Relaxed structures: BaMgAl2Si

One point defect at a time was put into BaMgAl2Si: Al vacancy (4-fold site); Mg-on-Al antisite (4-fold site); Ba vacancy. The perfect cell has 25 atoms. Its lattice was held, and the atoms relaxed.

BaMgAl2Si (Imm2), relaxed in PBEsol:
{"group": "Imm2", "cell": {"a": 4.521, "b": 4.588, "c": 11.072}, "sites": [["Al", "2a", 0, 0, 0.6162], ["Al", "2b", 0, 0.5, 0.753], ["Ba", "2a", 0, 0, 0.9995], ["Mg", "2b", 0, 0.5, 0.2574], ["Si", "2a", 0, 0, 0.3876]]}

BaMgAl2Si (Imm2), relaxed in r2SCAN+D3(BJ)-ATM:
{"group": "Imm2", "cell": {"a": 4.565, "b": 4.612, "c": 11.089}, "sites": [["Al", "2a", 0, 0, 0.6171], ["Al", "2b", 0, 0.5, 0.7523], ["Ba", "2a", 0, 0, 0.9998], ["Mg", "2b", 0, 0.5, 0.2571], ["Si", "2a", 0, 0, 0.3875]]}

A neutral Al vacancy (4-fold site) in BaMgAl2Si (Imm2), 25-atom cell, relaxed in r2SCAN:
24
Lattice="-6.8887 -2.316 -5.5664 -6.8887 -2.316 5.5664 -2.2962 6.948 5.5664" pbc="T T T"
Al -9.095 -2.33 -2.718
Mg -6.889 0 -2.723
Si -11.246 -2.308 -1.237
Ba -9.111 -0.003 0.105
Ba -4.666 0.003 0.105
Al -11.45 -2.271 1.289
Al -11.481 2.316 1.268
Al -2.328 2.271 1.289
Al -6.912 2.455 1.29
Al -11.571 0.014 2.848
Mg -9.202 2.282 2.847
Al -6.881 4.714 2.802
Mg -9.189 -2.281 2.891
Mg -4.588 2.281 2.891
Si -13.849 0.02 4.312
Si -9.42 -0.008 4.33
Si -9.114 4.612 4.312
Si -4.592 4.632 4.304
Ba -6.897 -2.212 5.435
Ba -6.881 2.212 5.435
Ba -11.481 2.316 5.603
Al -9.162 4.493 6.857
Al -9.192 2.234 8.369
Mg -6.871 4.666 8.413

A neutral Al vacancy (4-fold site) in BaMgAl2Si (Imm2), 25-atom cell, relaxed in PBEsol:
24
Lattice="-6.7811 -2.2941 -5.5362 -6.7811 -2.2941 5.5362 -2.2604 6.8824 5.5362" pbc="T T T"
Al -8.962 -2.308 -2.701
Mg -6.781 0 -2.696
Si -11.109 -2.293 -1.225
Ba -8.992 -0.001 0.076
Ba -4.57 0.001 0.076
Al -11.272 -2.26 1.276
Al -11.302 2.294 1.254
Al -2.291 2.26 1.276
Al -6.796 2.383 1.271
Al -11.382 0.014 2.835
Mg -9.049 2.255 2.839
Al -6.771 4.648 2.793
Mg -9.034 -2.251 2.875
Mg -4.528 2.251 2.875
Si -13.626 0.022 4.289
Si -9.234 -0.002 4.311
Si -8.978 4.566 4.289
Si -4.521 4.588 4.276
Ba -6.788 -2.211 5.433
Ba -6.775 2.211 5.433
Ba -11.302 2.294 5.565
Al -9.027 4.5 6.807
Al -9.052 2.234 8.329
Mg -6.774 4.628 8.375

A neutral Al vacancy (4-fold site) in BaMgAl2Si (Imm2), 25-atom cell, relaxed in r2SCAN+D3(BJ)-ATM:
24
Lattice="-6.8469 -2.3058 -5.5444 -6.8469 -2.3058 5.5444 -2.2823 6.9175 5.5444" pbc="T T T"
Al -9.04 -2.317 -2.71
Mg -6.847 0 -2.709
Si -11.189 -2.299 -1.239
Ba -9.056 -0.003 0.116
Ba -4.638 0.003 0.116
Al -11.383 -2.265 1.277
Al -11.411 2.306 1.261
Al -2.311 2.265 1.277
Al -6.869 2.441 1.285
Al -11.501 0.011 2.835
Mg -9.145 2.276 2.837
Al -6.84 4.693 2.795
Mg -9.135 -2.273 2.879
Mg -4.559 2.273 2.879
Si -13.762 0.018 4.296
Si -9.351 -0.007 4.305
Si -9.061 4.594 4.296
Si -4.565 4.612 4.287
Ba -6.855 -2.203 5.412
Ba -6.838 2.203 5.412
Ba -11.411 2.306 5.577
Al -9.107 4.477 6.829
Al -9.136 2.225 8.339
Mg -6.831 4.642 8.382

A neutral Mg-on-Al antisite (4-fold site) in BaMgAl2Si (Imm2), 25-atom cell, relaxed in r2SCAN:
25
Lattice="-6.8887 -2.316 -5.5664 -6.8887 -2.316 5.5664 -2.2962 6.948 5.5664" pbc="T T T"
Ba -6.894 -2.307 -5.55
Al -9.178 -2.328 -2.743
Mg -6.889 0 -2.718
Ba -9.172 0.005 -0.004
Ba -4.606 -0.005 -0.004
Al -11.458 -2.298 1.316
Al -11.481 2.316 1.297
Al -2.319 2.298 1.316
Al -6.89 2.371 1.262
Al -11.488 0.012 2.824
Mg -6.889 0 2.84
Mg -9.18 2.299 2.85
Al -6.875 4.649 2.796
Mg -9.172 -2.308 2.873
Mg -4.606 2.308 2.873
Si -13.798 0.016 4.284
Si -9.27 0.001 4.346
Si -4.507 -0.001 4.346
Si -9.165 4.616 4.284
Si -4.592 4.632 4.316
Ba -11.481 2.316 5.571
Ba -6.884 2.307 5.583
Al -9.184 4.577 6.828
Al -9.199 2.299 8.363
Mg -6.894 4.649 8.416

A neutral Mg-on-Al antisite (4-fold site) in BaMgAl2Si (Imm2), 25-atom cell, relaxed in PBEsol:
25
Lattice="-6.7811 -2.2941 -5.5362 -6.7811 -2.2941 5.5362 -2.2604 6.8824 5.5362" pbc="T T T"
Ba -6.786 -2.286 -5.521
Al -9.032 -2.307 -2.723
Mg -6.781 0 -2.697
Ba -9.032 0.004 -0.012
Ba -4.531 -0.004 -0.012
Al -6.782 2.344 1.243
Al -11.278 -2.278 1.299
Al -11.302 2.294 1.279
Al -2.284 2.278 1.299
Al -11.311 0.013 2.813
Mg -6.781 0 2.828
Mg -9.036 2.275 2.84
Al -6.765 4.6 2.79
Mg -9.026 -2.285 2.863
Mg -4.536 2.285 2.863
Si -13.583 0.016 4.264
Si -9.124 0.002 4.327
Si -4.438 -0.002 4.327
Si -9.021 4.572 4.264
Si -4.521 4.588 4.294
Ba -11.302 2.294 5.537
Ba -6.776 2.286 5.551
Al -9.04 4.538 6.779
Al -9.058 2.282 8.326
Mg -6.786 4.607 8.376

A neutral Mg-on-Al antisite (4-fold site) in BaMgAl2Si (Imm2), 25-atom cell, relaxed in r2SCAN+D3(BJ)-ATM:
25
Lattice="-6.8469 -2.3058 -5.5444 -6.8469 -2.3058 5.5444 -2.2823 6.9175 5.5444" pbc="T T T"
Ba -6.852 -2.296 -5.529
Al -9.121 -2.318 -2.731
Mg -6.847 0 -2.706
Ba -9.116 0.005 -0.004
Ba -4.578 -0.005 -0.004
Al -11.389 -2.288 1.31
Al -11.411 2.306 1.291
Al -2.305 2.288 1.31
Al -6.847 2.36 1.256
Al -11.42 0.012 2.813
Mg -6.847 0 2.829
Mg -9.123 2.288 2.839
Al -6.833 4.628 2.787
Mg -9.116 -2.298 2.863
Mg -4.578 2.298 2.863
Si -13.714 0.016 4.267
Si -9.213 0.001 4.328
Si -4.481 -0.001 4.328
Si -9.109 4.596 4.267
Si -4.565 4.612 4.299
Ba -11.411 2.306 5.548
Ba -6.842 2.296 5.56
Al -9.129 4.558 6.8
Al -9.143 2.289 8.331
Mg -6.853 4.629 8.384

A neutral Ba vacancy in BaMgAl2Si (Imm2), 25-atom cell, relaxed in r2SCAN:
24
Lattice="-6.8887 -2.316 -5.5664 -6.8887 -2.316 5.5664 -2.2962 6.948 5.5664" pbc="T T T"
Al -9.169 -2.305 -2.778
Mg -6.878 -0.079 -2.756
Si -6.889 -2.316 -1.233
Ba -9.188 0 0.029
Ba -4.593 0.001 0.008
Al -2.267 2.281 1.248
Al -6.918 2.351 1.248
Al -11.443 -2.349 1.293
Al -6.889 -2.316 1.281
Al -11.52 2.349 1.293
Al -11.481 0 2.791
Al -6.887 -0.003 2.832
Mg -4.592 2.316 2.842
Mg -9.196 2.395 2.811
Al -6.904 4.621 2.788
Mg -9.068 -2.314 2.991
Si -13.771 -0.06 4.277
Si -4.572 0.026 4.317
Si -9.191 0.06 4.277
Si -4.613 4.606 4.317
Ba -11.481 2.315 5.574
Ba -6.885 2.316 5.595
Al -9.187 2.319 8.399
Mg -7.006 4.63 8.557

A neutral Ba vacancy in BaMgAl2Si (Imm2), 25-atom cell, relaxed in PBEsol:
24
Lattice="-6.7811 -2.2941 -5.5362 -6.7811 -2.2941 5.5362 -2.2604 6.8824 5.5362" pbc="T T T"
Al -9.038 -2.284 -2.742
Mg -6.766 -0.072 -2.734
Si -6.781 -2.294 -1.223
Ba -9.045 -0.002 0.018
Ba -4.524 0.001 0.004
Al -6.813 2.334 1.233
Al -2.228 2.254 1.233
Al -11.255 -2.327 1.279
Al -6.781 -2.294 1.265
Al -11.349 2.327 1.279
Al -11.302 0 2.782
Al -6.782 0.011 2.816
Mg -4.521 2.294 2.823
Mg -9.056 2.366 2.802
Al -6.785 4.578 2.794
Mg -8.931 -2.292 2.977
Si -13.549 -0.063 4.254
Si -4.502 0.031 4.296
Si -9.054 0.063 4.254
Si -4.54 4.557 4.296
Ba -11.298 2.293 5.54
Ba -6.778 2.296 5.554
Al -9.041 2.283 8.352
Mg -6.892 4.586 8.513

A neutral Ba vacancy in BaMgAl2Si (Imm2), 25-atom cell, relaxed in r2SCAN+D3(BJ)-ATM:
24
Lattice="-6.8469 -2.3058 -5.5444 -6.8469 -2.3058 5.5444 -2.2823 6.9175 5.5444" pbc="T T T"
Al -9.113 -2.295 -2.766
Mg -6.836 -0.077 -2.743
Si -6.847 -2.306 -1.228
Ba -9.133 0 0.029
Ba -4.565 0.002 0.008
Al -6.878 2.343 1.241
Al -2.251 2.269 1.241
Al -11.375 -2.341 1.287
Al -6.847 -2.306 1.275
Al -11.448 2.341 1.287
Al -11.411 0 2.78
Al -6.845 -0.003 2.823
Mg -4.565 2.306 2.829
Mg -9.14 2.383 2.801
Al -6.863 4.601 2.779
Mg -9.014 -2.304 2.979
Si -13.689 -0.058 4.26
Si -4.547 0.026 4.299
Si -9.134 0.058 4.26
Si -4.582 4.586 4.299
Ba -11.411 2.304 5.552
Ba -6.843 2.306 5.574
Al -9.131 2.308 8.367
Mg -6.962 4.61 8.523
